Relaxed structures: MnFe3Si4

In MnFe3Si4, one Fe atom in 12 was replaced by Cr, Co or Mo. All runs used one cell of 32 atoms, in which the atoms and the lattice relaxed.

Cr substituting for Fe in MnFe3Si4 (R3), 1 in 12, spin-polarized, relaxed in PBEsol:
32
Lattice="-6.2557 3.6103 -2.5497 -0.0017 -7.2224 -2.5479 -6.2726 -3.6221 2.5745" pbc="T T T"
Mn -6.265 -3.606 -5.085
Si -6.88 -5.09 -3.216
Si -4.682 -3.368 -3.211
Si -7.249 -2.384 -3.175
Mn -6.26 -7.218 -2.506
Si -3.09 -5.411 -2.276
Si -9.389 -5.434 -2.248
Si -6.253 0.003 -2.243
Fe -8.684 -7.632 -1.382
Fe -2.437 -7.627 -1.389
Fe -11.669 -4.937 -1.354
Cr -5.378 -4.939 -1.384
Fe -7.834 -3.724 -1.38
Fe -1.567 -3.699 -1.385
Fe -5.544 -2.236 -1.387
Fe -8.525 0.468 -1.379
Fe -4.704 1.728 -1.374
Si -6.845 -8.688 -0.612
Si -4.705 -7.056 -0.587
Si -7.255 -6.01 -0.607
Si -9.984 -3.257 -0.631
Si -3.681 -3.239 -0.629
Si -7.831 -1.591 -0.633
Si -1.577 -1.572 -0.635
Si -10.381 -0.59 -0.621
Si -4.12 -0.572 -0.624
Mn -9.401 -5.412 0.023
Mn -3.168 -5.411 -0.015
Si -6.297 -3.599 0.341
Fe -5.58 -5.816 1.175
Fe -8.547 -3.136 1.169
Fe -4.709 -1.919 1.174

Cr substituting for Fe in MnFe3Si4 (R3), 1 in 12, spin-polarized, relaxed in r2SCAN (doubtful):
32
Lattice="-6.3137 3.6408 -2.6036 -0.0041 -7.2865 -2.6006 -6.3227 -3.6507 2.6119" pbc="T T T"
Mn -6.307 -3.651 -5.178
Si -6.969 -5.148 -3.262
Si -4.727 -3.402 -3.285
Si -7.257 -2.38 -3.224
Mn -6.341 -7.318 -2.575
Mn -9.464 -1.827 -2.603
Mn -3.151 -1.811 -2.568
Si -9.504 -5.492 -2.322
Si -3.116 -5.49 -2.326
Si -6.295 -0.015 -2.319
Fe -7.936 -3.789 -1.457
Fe -8.774 -7.684 -1.43
Fe -2.44 -7.672 -1.411
Fe -11.759 -4.982 -1.424
Cr -5.411 -4.96 -1.44
Fe -1.601 -3.73 -1.425
Fe -5.583 -2.233 -1.412
Fe -8.558 0.476 -1.425
Fe -4.76 1.755 -1.408
Si -10.102 -3.267 -0.652
Si -10.419 -0.559 -0.675
Si -6.946 -8.756 -0.639
Si -4.756 -7.118 -0.612
Si -7.298 -6.045 -0.645
Si -3.759 -3.27 -0.598
Si -7.926 -1.66 -0.648
Si -1.588 -1.621 -0.626
Si -4.116 -0.542 -0.621
Si -6.376 -3.618 0.311
Fe -5.635 -5.828 1.179
Fe -8.597 -3.178 1.172
Fe -4.771 -1.926 1.174

Co substituting for Fe in MnFe3Si4 (R3), 1 in 12, spin-polarized, relaxed in PBEsol:
32
Lattice="-6.2472 3.6 -2.553 -0.005 -7.2099 -2.5548 -6.2481 -3.6063 2.5463" pbc="T T T"
Mn -6.252 -3.613 -5.104
Si -6.835 -5.077 -3.195
Si -4.695 -3.373 -3.203
Si -7.221 -2.384 -3.189
Mn -6.254 -7.217 -2.553
Mn -9.372 -1.811 -2.557
Mn -3.124 -1.808 -2.551
Si -9.377 -5.412 -2.274
Si -3.116 -5.411 -2.271
Si -6.252 -0.007 -2.269
Fe -8.668 -7.609 -1.403
Fe -2.417 -7.606 -1.398
Fe -11.636 -4.926 -1.403
Co -5.384 -4.912 -1.402
Fe -7.828 -3.705 -1.398
Fe -1.574 -3.695 -1.399
Fe -5.536 -2.204 -1.397
Fe -8.511 0.486 -1.399
Fe -4.695 1.712 -1.39
Si -7.824 -1.573 -0.651
Si -10.345 -0.583 -0.651
Si -6.831 -8.669 -0.644
Si -4.697 -6.982 -0.646
Si -7.226 -5.986 -0.649
Si -9.954 -3.265 -0.641
Si -3.697 -3.26 -0.635
Si -1.577 -1.576 -0.641
Si -4.098 -0.575 -0.639
Si -6.257 -3.598 0.283
Fe -5.549 -5.807 1.147
Fe -8.508 -3.121 1.151
Fe -4.698 -1.894 1.154

Co substituting for Fe in MnFe3Si4 (R3), 1 in 12, spin-polarized, relaxed in r2SCAN (doubtful):
32
Lattice="-6.2814 3.6279 -2.5958 0.0021 -7.2529 -2.5967 -6.2803 -3.6249 2.5974" pbc="T T T"
Mn -6.274 -3.617 -5.17
Si -6.882 -5.066 -3.221
Si -4.731 -3.424 -3.234
Si -7.215 -2.363 -3.231
Mn -9.404 -1.821 -2.565
Mn -3.133 -1.823 -2.566
Si -9.438 -5.436 -2.314
Si -3.136 -5.442 -2.315
Si -6.258 -0.009 -2.33
Fe -8.729 -7.624 -1.43
Fe -2.427 -7.638 -1.429
Fe -11.675 -4.953 -1.44
Co -5.384 -4.937 -1.427
Fe -7.876 -3.741 -1.442
Fe -1.597 -3.718 -1.428
Fe -5.565 -2.203 -1.412
Fe -8.531 0.482 -1.429
Fe -4.742 1.717 -1.422
Si -6.897 -8.687 -0.654
Si -4.74 -7.045 -0.655
Si -7.215 -6.001 -0.658
Si -10.029 -3.256 -0.634
Si -3.763 -3.28 -0.633
Si -7.863 -1.642 -0.62
Si -1.556 -1.616 -0.64
Si -10.368 -0.551 -0.64
Si -4.099 -0.543 -0.632
Mn -6.303 0.008 -0.014
Si -6.294 -3.637 0.28
Fe -5.557 -5.813 1.157
Fe -8.538 -3.151 1.176
Fe -4.736 -1.911 1.165

Mo substituting for Fe in MnFe3Si4 (R3), 1 in 12, spin-polarized, relaxed in PBEsol:
32
Lattice="-6.2845 3.6185 -2.5529 -0.0092 -7.2546 -2.5553 -6.3185 -3.6487 2.5933" pbc="T T T"
Mn -6.305 -3.625 -5.08
Si -6.964 -5.155 -3.288
Si -4.668 -3.356 -3.258
Si -7.294 -2.413 -3.171
Mn -6.303 -7.266 -2.5
Si -3.062 -5.438 -2.291
Si -9.431 -5.478 -2.242
Si -6.284 -0.01 -2.238
Fe -8.74 -7.692 -1.381
Fe -2.475 -7.668 -1.397
Mo -5.426 -4.961 -1.382
Fe -7.887 -3.746 -1.37
Fe -1.57 -3.727 -1.374
Fe -5.575 -2.262 -1.388
Fe -8.577 0.45 -1.373
Fe -4.722 1.736 -1.37
Fe -11.75 -4.973 -1.334
Si -1.583 -1.568 -0.656
Si -6.886 -8.73 -0.593
Si -7.357 -6.074 -0.577
Si -10.047 -3.287 -0.619
Si -3.664 -3.217 -0.629
Si -7.883 -1.605 -0.633
Si -10.452 -0.615 -0.616
Si -4.152 -0.58 -0.625
Si -4.722 -7.155 -0.54
Mn -9.469 -5.439 0.038
Mn -3.208 -5.439 -0.02
Si -6.385 -3.565 0.397
Fe -5.627 -5.856 1.198
Fe -8.616 -3.156 1.182
Fe -4.736 -1.95 1.186

Mo substituting for Fe in MnFe3Si4 (R3), 1 in 12, spin-polarized, relaxed in r2SCAN (doubtful):
32
Lattice="-6.3502 3.6576 -2.6244 -0.0066 -7.3249 -2.6221 -6.361 -3.6714 2.6316" pbc="T T T"
Mn -6.351 -3.682 -5.228
Si -7.032 -5.204 -3.355
Si -4.733 -3.435 -3.349
Si -7.285 -2.396 -3.286
Mn -9.491 -1.854 -2.611
Mn -3.19 -1.812 -2.589
Si -9.535 -5.535 -2.351
Si -3.117 -5.509 -2.372
Si -6.383 -0.039 -2.336
Fe -7.997 -3.765 -1.473
Fe -4.802 1.733 -1.466
Fe -8.821 -7.739 -1.45
Fe -2.465 -7.692 -1.42
Fe -11.806 -5.016 -1.425
Mo -5.476 -4.999 -1.435
Fe -1.604 -3.749 -1.434
Fe -5.617 -2.211 -1.435
Fe -8.628 0.471 -1.443
Si -10.478 -0.546 -0.664
Si -6.989 -8.802 -0.616
Si -4.745 -7.191 -0.576
Si -7.41 -6.109 -0.639
Si -10.174 -3.305 -0.645
Si -3.752 -3.256 -0.605
Si -7.983 -1.64 -0.642
Si -1.616 -1.631 -0.625
Si -4.123 -0.539 -0.624
Mn -6.344 -0.066 0.037
Si -6.421 -3.585 0.345
Fe -5.654 -5.858 1.222
Fe -8.65 -3.2 1.173
Fe -4.803 -1.93 1.186
